Computed properties of Sr2Mn2OSe2F2 (I4/mmm)

The starting structure is a calculated one from the Materials Cloud three-dimensional crystals database, as copied in the data set Massive Atomic Diversity.

Structure relaxed by PBEsol in the program GPAW. Also run on that structure: PBEsol+U (VASP; U = 4 eV on Mn d) and the hybrid HSE06 (VASP). Relaxed separately: r2SCAN (VASP).

Computing times, on virtual CPUs of a shared Intel Xeon server
Method | k-points | One run
PBEsol (GPAW) | 8×8×8 | 7.8 min on 8 CPUs
PBEsol+U (VASP) | 8×8×8 | not given
r2SCAN (VASP) | 8×8×8 | not given
HSE06 (VASP) | 4×4×4 | not given
One run is the wall time to compute the 9-atom cell from scratch, at fixed geometry with those k-points, plus any analysis of its bands, orbitals and charges, which differs between methods.

The formation energy's elemental references include antiferromagnetic fcc Mn. The density of states is a broadened average over interpolated bands, and can be 20% or more from the value at the Fermi level itself. The spins were started parallel.

data_Sr2Mn2OSe2F2
_symmetry_space_group_name_H-M 'I4/mmm'
_symmetry_Int_Tables_number 139
_cell_length_a 4.054
_cell_length_b 4.054
_cell_length_c 18.642
_cell_angle_alpha 90
_cell_angle_beta 90
_cell_angle_gamma 90
loop_
_atom_site_label
_atom_site_fract_x
_atom_site_fract_y
_atom_site_fract_z
O1 0 0 0
F1 0 0.5 0.25
Mn1 0 0.5 0
Se1 0 0 0.4028
Sr1 0 0 0.1748

In PBEsol an antiparallel order lies 257 meV per Mn atom lower and has a gap of 0.14 eV.

Property | PBEsol | PBEsol+U | r2SCAN | HSE06
Band gap (eV) | 0.00 | 1.34 | 0.82 | n/a
Formation energy (eV/atom) | −2.076 | n/a | −2.571 | n/a
Spin moment per atom (μB) | 0.94 | 1.11 | 1.11 | 1.11
Volume per atom (Å³) | 17.02 | n/a | 18.21 | n/a
Density of states at E_F (states/eV per atom) | 0.41 | n/a | n/a | n/a

It has no band gap in PBEsol, and the states at the Fermi level are mainly Mn d.